Relaxed structures: Hf3Nb2C5

In Hf3Nb2C5, one C atom in 15 (site 3 of 3) was replaced by B, N or S. All runs used one cell of 30 atoms, in which the atoms and the lattice relaxed.

B substituting for C (site 3 of 3) in Hf3Nb2C5 (C2/m), 1 in 15, relaxed in r2SCAN:
30
Lattice="0.0004 5.6088 0.0002 4.8579 2.8047 0.0003 -1.62 -0.9353 -13.2351" pbc="T T T"
B 0 0 -11.857
C 1.619 2.804 -11.884
C 3.238 5.609 -11.884
Nb 1.631 0.942 -10.594
Nb 0 3.725 -10.595
Nb 3.226 3.746 -10.595
C 0 1.868 -9.309
C 3.24 1.871 -9.309
C 1.618 4.675 -9.309
Hf 0 0 -7.955
Hf 1.619 2.804 -7.957
Hf 3.238 5.609 -7.957
C 1.618 0.934 -6.613
C 0 3.74 -6.613
C 3.24 3.738 -6.613
Hf 0 1.869 -5.272
Hf 3.238 1.869 -5.272
Hf 1.619 4.674 -5.272
C 0.001 0.001 -3.916
C 1.619 2.802 -3.917
C 3.236 5.61 -3.917
Nb 1.619 0.935 -2.63
Nb 0 3.738 -2.64
Nb 3.238 3.739 -2.639
C 0.001 1.869 -1.367
C 3.237 1.869 -1.366
C 1.62 4.675 -1.367
Hf 1.62 2.833 -0.017
Hf 4.833 2.791 -0.017
Hf 3.264 5.595 -0.016

B substituting for C (site 3 of 3) in Hf3Nb2C5 (C2/m), 1 in 15, relaxed in PBEsol (doubtful: it relaxed to a cell whose proportions differ from the given one's by over 8%):
30
Lattice="0.0005 5.5687 0 4.8234 2.7848 0 -1.6079 -0.9283 -13.1417" pbc="T T T"
B 0 0 -11.775
C 1.608 2.784 -11.798
C 3.216 5.569 -11.798
Nb 1.629 0.941 -10.517
Nb 0 3.688 -10.517
Nb 3.195 3.725 -10.517
C 0 1.854 -9.247
C 3.218 1.858 -9.248
C 1.606 4.641 -9.247
Hf 0 0 -7.903
Hf 1.608 2.784 -7.901
Hf 3.216 5.569 -7.901
C 1.606 0.927 -6.566
C 0 3.714 -6.567
C 3.217 3.712 -6.567
Hf 0 1.856 -5.233
Hf 3.215 1.856 -5.233
Hf 1.608 4.641 -5.233
C 0.002 0.001 -3.886
C 1.608 2.782 -3.887
C 3.213 5.571 -3.887
Nb 1.608 0.929 -2.611
Nb 0 3.712 -2.621
Nb 3.215 3.713 -2.621
C 0.002 1.856 -1.358
C 3.214 1.856 -1.358
C 1.608 4.642 -1.358
Hf 1.608 2.816 -0.019
Hf 4.796 2.769 -0.019
Hf 3.243 5.554 -0.019

N substituting for C (site 3 of 3) in Hf3Nb2C5 (C2/m), 1 in 15, relaxed in r2SCAN:
30
Lattice="-0.0002 5.5945 0 4.8447 2.7971 -0.0001 -1.6147 -0.9323 -13.1947" pbc="T T T"
Hf 0 1.867 -13.192
Hf 3.228 1.864 -13.193
Hf 1.617 4.661 -13.192
N 0.001 0 -11.903
C 1.615 2.797 -11.849
C 3.23 5.595 -11.849
Nb 1.685 0.973 -10.558
Nb 0 3.649 -10.559
Nb 3.16 3.77 -10.56
C 0 1.877 -9.305
C 3.219 1.859 -9.305
C 1.626 4.656 -9.305
Hf 0 0 -7.978
Hf 1.616 2.798 -7.923
Hf 3.231 5.594 -7.923
C 1.619 0.935 -6.596
C 0 3.726 -6.599
C 3.226 3.732 -6.599
Hf 0 1.862 -5.256
Hf 3.23 1.865 -5.256
Hf 1.613 4.664 -5.256
C -0.006 -0.003 -3.901
C 1.615 2.805 -3.896
C 3.236 5.591 -3.896
Nb 1.617 0.933 -2.605
Nb 0 3.728 -2.627
Nb 3.228 3.731 -2.627
C -0.001 1.865 -1.336
C 3.23 1.865 -1.336
C 1.615 4.661 -1.336

N substituting for C (site 3 of 3) in Hf3Nb2C5 (C2/m), 1 in 15, relaxed in PBEsol (doubtful: it relaxed to a cell whose proportions differ from the given one's by over 8%):
30
Lattice="-0.0003 5.5528 -0.0001 4.8084 2.7761 -0.0001 -1.6025 -0.9252 -13.1071" pbc="T T T"
Hf 0 1.853 -13.105
Hf 1.604 4.626 -13.105
N 0.001 0 -11.805
C 1.603 2.776 -11.767
C 3.205 5.553 -11.767
Nb 1.652 0.953 -10.494
Nb 0 3.646 -10.495
Nb 3.157 3.73 -10.495
C 3.198 1.846 -9.245
C 0 1.86 -9.244
C 1.611 4.623 -9.244
Hf 0 0 -7.915
Hf 1.603 2.777 -7.878
Hf 3.206 5.553 -7.878
C 1.606 0.927 -6.553
C 0 3.699 -6.555
C 3.203 3.703 -6.555
Hf 0 1.849 -5.219
Hf 3.206 1.851 -5.219
Hf 1.601 4.628 -5.219
C -0.004 -0.002 -3.872
C 1.603 2.782 -3.869
C 3.21 5.55 -3.869
Nb 1.603 0.926 -2.591
Nb 0 3.701 -2.607
Nb 3.205 3.702 -2.607
C -0.001 1.851 -1.331
C 3.206 1.851 -1.33
C 1.602 4.626 -1.331
Hf 4.807 2.775 0.001

S substituting for C (site 3 of 3) in Hf3Nb2C5 (C2/m), 1 in 15, relaxed in r2SCAN:
30
Lattice="0 5.6575 -0.0003 4.8996 2.8288 -0.0007 -1.6319 -0.9422 -13.3273" pbc="T T T"
C 1.635 2.83 -11.986
C 3.268 5.658 -11.986
S 0.001 0.001 -11.937
Nb 1.845 1.065 -10.587
Nb 0.001 3.528 -10.59
Nb 3.056 3.895 -10.59
C 0.002 1.87 -9.338
C 3.281 1.894 -9.339
C 1.62 4.724 -9.339
Hf 0 0 -8.046
Hf 1.635 2.832 -7.945
Hf 3.27 5.657 -7.945
C 1.644 0.949 -6.638
C 0.001 3.761 -6.646
C 3.257 3.778 -6.646
Hf 0.005 1.878 -5.305
Hf 3.268 1.886 -5.306
Hf 1.629 4.722 -5.305
C -0.015 -0.009 -3.965
C 1.634 2.846 -3.956
C 3.282 5.649 -3.956
Nb -0.001 3.768 -2.712
Nb 3.263 3.772 -2.712
Nb 1.636 0.945 -2.64
C 0.024 1.871 -1.4
C 3.242 1.872 -1.399
C 1.633 4.743 -1.4
Hf 4.795 2.769 -0.108
Hf 1.634 2.949 -0.106
Hf 3.371 5.598 -0.107

S substituting for C (site 3 of 3) in Hf3Nb2C5 (C2/m), 1 in 15, relaxed in PBEsol (doubtful: it relaxed to a cell whose proportions differ from the given one's by over 8%):
30
Lattice="0.0001 5.6146 -0.0003 4.8625 2.8074 -0.0005 -1.6198 -0.9352 -13.23" pbc="T T T"
C 1.622 2.808 -11.893
C 3.243 5.615 -11.894
S 0.001 0.001 -11.841
Nb 1.818 1.05 -10.513
Nb 0.001 3.517 -10.515
Nb 3.046 3.857 -10.515
C 0.002 1.849 -9.274
C 3.262 1.883 -9.273
C 1.603 4.691 -9.274
Hf 0 0 -7.976
Hf 1.622 2.81 -7.895
Hf 3.244 5.614 -7.895
C 1.63 0.941 -6.591
C 0.001 3.734 -6.597
C 3.234 3.748 -6.597
Hf 0.003 1.866 -5.265
Hf 3.242 1.872 -5.266
Hf 1.618 4.685 -5.265
C -0.012 -0.007 -3.932
C 1.621 2.821 -3.925
C 3.253 5.608 -3.925
Nb -0.001 3.74 -2.686
Nb 3.239 3.744 -2.686
Nb 1.623 0.937 -2.63
C 0.023 1.857 -1.394
C 3.218 1.858 -1.394
C 1.62 4.706 -1.394
Hf 4.765 2.751 -0.105
Hf 1.621 2.92 -0.103
Hf 3.339 5.559 -0.104
